AgY2 (P4/mmm)

AgY2 was modelled from MgY2 (P4/mmm) by replacing Mg by Ag.

Structure relaxed by r2SCAN in our DFT code. Relaxed separately: PBEsol (our DFT code).

Computing times, on virtual CPUs of a shared AMD EPYC server
Method | k-points | One run
r2SCAN (our DFT code) | 10×10×3 | 41 s on 1 CPU
PBEsol (our DFT code) | 10×10×3 | 26 s on 1 CPU
MS-B86bl (VASP) | 10×10×3 | not given
revTPSS (VASP) | 10×10×3 | not given
HSE06 (our DFT code) | 8×8×3 | 91 s on 4 CPUs
HSEsol+SOC (our DFT code) | 8×8×3 | 2.8 min on 16 CPUs
One run is the wall time to compute the 6-atom cell from scratch, at fixed geometry with those k-points, plus any analysis of its bands, orbitals and charges, which differs between methods.

The plasma energy is the unscreened one, from the bands' slopes on the Fermi surface, which was sampled on a fine grid of its own, and not on the k-mesh. It is not the plasmon's energy, which is shifted by transitions between bands. Among metals that have been measured, Drude fits to optical data mostly come within 10% of such values for simple and noble metals. They are up to about 40% lower for transition metals and their compounds, and lower still for strongly correlated ones. The mean over directions is a root mean square, and can be far from the value in any one direction: here the values in the basal plane and along c differ by a factor of up to 1.9. The resistivity is only the part that phonons cause in a perfect, ordered crystal, by the Boltzmann equation with harmonic phonons and no thermal expansion. In tests, half of 74 compounds measured 1.1 to 2 times r2SCAN's value, or 1.2 to 2.1 times PBEsol's, in part from their defects. A quarter measured more, carbides often several times as much, and a few about a third less than was computed. The mean over directions is the inverse of the mean conductivity, and is near a polycrystal's value.

data_AgY2
_symmetry_space_group_name_H-M 'P4/mmm'
_symmetry_Int_Tables_number 123
_cell_length_a 3.617
_cell_length_b 3.617
_cell_length_c 12.42
_cell_angle_alpha 90
_cell_angle_beta 90
_cell_angle_gamma 90
loop_
_atom_site_label
_atom_site_fract_x
_atom_site_fract_y
_atom_site_fract_z
Ag1 0.5 0.5 0.1466
Y1 0 0 0
Y2 0.5 0.5 0.5
Y3 0 0 0.2924

Method | Formation energy (eV/atom) | Volume per atom (Å³) | Resistivity from phonons at 300 K (mean over directions), in μΩ cm | Drude plasma energy (mean over directions), in eV
r2SCAN | −0.206 | 27.09 | 50.6 | 3.56
PBEsol | −0.215 | 25.77 | 42.0 | 3.46

It has no band gap in r2SCAN, and the states at the Fermi level are mainly Y d. It has none in HSE06 or HSEsol+SOC either.

At 0 K, r2SCAN finds no imaginary vibration in a supercell of 192 atoms.